Relaxed structures: Mg2Cd3Te5

A uniaxial stress strained Mg2Cd3Te5 along [0001]. Positive strain is tensile. Indices refer to the conventional cell of the ordered crystal (R3m). On the cubic axes of the simpler crystal in which Mg and Cd aren't told apart, [0001] is of the type <111>. The atoms and the rest of the lattice relaxed, so that the only stress is the imposed one.

Mg2Cd3Te5 (R3m), -2% uniaxial strain along [0001], relaxed in r2SCAN (VASP):
{"group": "R3m", "cell": {"a": 4.641, "c": 55.216}, "sites": [["Cd", "3a", 0, 0, 0.0001], ["Cd", "3a", 0, 0, 0.2007], ["Cd", "3a", 0, 0, 0.7998], ["Mg", "3a", 0, 0, 0.4005], ["Mg", "3a", 0, 0, 0.6009], ["Te", "3a", 0, 0, 0.1496], ["Te", "3a", 0, 0, 0.3502], ["Te", "3a", 0, 0, 0.5506], ["Te", "3a", 0, 0, 0.7485], ["Te", "3a", 0, 0, 0.9489]]}

Mg2Cd3Te5 (R3m), -2% uniaxial strain along [0001], relaxed in PBEsol (VASP):
{"group": "Cm", "cell": {"a": 7.984, "b": 4.609, "c": 18.456, "beta": 98.29}, "sites": [["Cd", "2a", 0.0002, 0, 0.0005], ["Cd", "2a", 0.2007, 0, 0.6019], ["Cd", "2a", 0.2999, 0.5, 0.4], ["Mg", "2a", 0.1009, 0.5, 0.8026], ["Mg", "2a", 0.4006, 0, 0.2016], ["Te", "2a", 0.0503, 0.5, 0.6509], ["Te", "2a", 0.1495, 0, 0.4489], ["Te", "2a", 0.2488, 0.5, 0.2464], ["Te", "2a", 0.35, 0, 0.05], ["Te", "2a", 0.4491, 0.5, 0.8472]]}

Mg2Cd3Te5 (R3m), -1% uniaxial strain along [0001], relaxed in r2SCAN (VASP):
{"group": "R3m", "cell": {"a": 4.627, "c": 55.779}, "sites": [["Cd", "3a", 0, 0, 0.2005], ["Cd", "3a", 0, 0, 0.7996], ["Cd", "3a", 0, 0, 0], ["Mg", "3a", 0, 0, 0.4003], ["Mg", "3a", 0, 0, 0.6007], ["Te", "3a", 0, 0, 0.1498], ["Te", "3a", 0, 0, 0.3504], ["Te", "3a", 0, 0, 0.5508], ["Te", "3a", 0, 0, 0.7487], ["Te", "3a", 0, 0, 0.9492]]}

Mg2Cd3Te5 (R3m), -1% uniaxial strain along [0001], relaxed in PBEsol (VASP):
{"group": "R3m", "cell": {"a": 4.596, "c": 55.349}, "sites": [["Cd", "3a", 0, 0, 0], ["Cd", "3a", 0, 0, 0.2004], ["Cd", "3a", 0, 0, 0.7998], ["Mg", "3a", 0, 0, 0.4004], ["Mg", "3a", 0, 0, 0.6007], ["Te", "3a", 0, 0, 0.1498], ["Te", "3a", 0, 0, 0.3502], ["Te", "3a", 0, 0, 0.5504], ["Te", "3a", 0, 0, 0.7491], ["Te", "3a", 0, 0, 0.9493]]}

Mg2Cd3Te5 (R3m), +1% uniaxial strain along [0001], relaxed in r2SCAN (VASP):
{"group": "R3m", "cell": {"a": 4.601, "c": 56.906}, "sites": [["Cd", "3a", 0, 0, 0.0004], ["Cd", "3a", 0, 0, 0.2007], ["Cd", "3a", 0, 0, 0.7999], ["Mg", "3a", 0, 0, 0.3997], ["Mg", "3a", 0, 0, 0.6], ["Te", "3a", 0, 0, 0.0505], ["Te", "3a", 0, 0, 0.2508], ["Te", "3a", 0, 0, 0.449], ["Te", "3a", 0, 0, 0.6494], ["Te", "3a", 0, 0, 0.8499]]}

Mg2Cd3Te5 (R3m), +1% uniaxial strain along [0001], relaxed in PBEsol (VASP):
{"group": "Cm", "cell": {"a": 7.914, "b": 4.569, "c": 19.007, "beta": 97.98}, "sites": [["Cd", "2a", 0.0003, 0, 0.0009], ["Cd", "2a", 0.2006, 0, 0.6013], ["Cd", "2a", 0.2999, 0.5, 0.4001], ["Mg", "2a", 0.1, 0.5, 0.7999], ["Mg", "2a", 0.3997, 0, 0.1992], ["Te", "2a", 0.0502, 0, 0.1507], ["Te", "2a", 0.1496, 0.5, 0.9487], ["Te", "2a", 0.2505, 0, 0.7513], ["Te", "2a", 0.35, 0.5, 0.5497], ["Te", "2a", 0.4493, 0, 0.3481]]}

Mg2Cd3Te5 (R3m), +2% uniaxial strain along [0001], relaxed in r2SCAN (VASP):
{"group": "R3m", "cell": {"a": 4.589, "c": 57.47}, "sites": [["Cd", "3a", 0, 0, 0.0005], ["Cd", "3a", 0, 0, 0.2008], ["Cd", "3a", 0, 0, 0.8001], ["Mg", "3a", 0, 0, 0.3998], ["Mg", "3a", 0, 0, 0.6001], ["Te", "3a", 0, 0, 0.0503], ["Te", "3a", 0, 0, 0.2506], ["Te", "3a", 0, 0, 0.4489], ["Te", "3a", 0, 0, 0.6492], ["Te", "3a", 0, 0, 0.8497]]}

Mg2Cd3Te5 (R3m), +2% uniaxial strain along [0001], relaxed in PBEsol (VASP):
{"group": "Cm", "cell": {"a": 7.891, "b": 4.556, "c": 19.19, "beta": 97.88}, "sites": [["Cd", "2a", 0.0005, 0, 0.0014], ["Cd", "2a", 0.2006, 0, 0.6017], ["Cd", "2a", 0.3001, 0.5, 0.4006], ["Mg", "2a", 0.1002, 0.5, 0.8003], ["Mg", "2a", 0.3999, 0, 0.1997], ["Te", "2a", 0.05, 0, 0.1502], ["Te", "2a", 0.1495, 0.5, 0.9483], ["Te", "2a", 0.2503, 0, 0.7507], ["Te", "2a", 0.3498, 0.5, 0.5492], ["Te", "2a", 0.4491, 0, 0.3478]]}

Mg2Cd3Te5 (R3m), +2% uniaxial strain along [0001], other dimensions held, relaxed in r2SCAN (VASP):
{"group": "R3m", "cell": {"a": 4.614, "c": 57.47}, "sites": [["Cd", "3a", 0, 0, 0.2], ["Cd", "3a", 0, 0, 0.7993], ["Cd", "3a", 0, 0, 0.9996], ["Mg", "3a", 0, 0, 0.3999], ["Mg", "3a", 0, 0, 0.6003], ["Te", "3a", 0, 0, 0.1502], ["Te", "3a", 0, 0, 0.3507], ["Te", "3a", 0, 0, 0.5511], ["Te", "3a", 0, 0, 0.7493], ["Te", "3a", 0, 0, 0.9497]]}

Mg2Cd3Te5 (R3m), +2% uniaxial strain along [0001], other dimensions held, relaxed in PBEsol (VASP):
{"group": "Cm", "cell": {"a": 7.937, "b": 4.582, "c": 19.192, "beta": 97.92}, "sites": [["Cd", "2a", 0.0004, 0, 0.0011], ["Cd", "2a", 0.2006, 0, 0.6015], ["Cd", "2a", 0.3001, 0.5, 0.4004], ["Mg", "2a", 0.1001, 0.5, 0.8001], ["Mg", "2a", 0.3998, 0, 0.1995], ["Te", "2a", 0.0501, 0, 0.1504], ["Te", "2a", 0.1495, 0.5, 0.9486], ["Te", "2a", 0.2503, 0, 0.7509], ["Te", "2a", 0.3499, 0.5, 0.5495], ["Te", "2a", 0.4493, 0, 0.348]]}
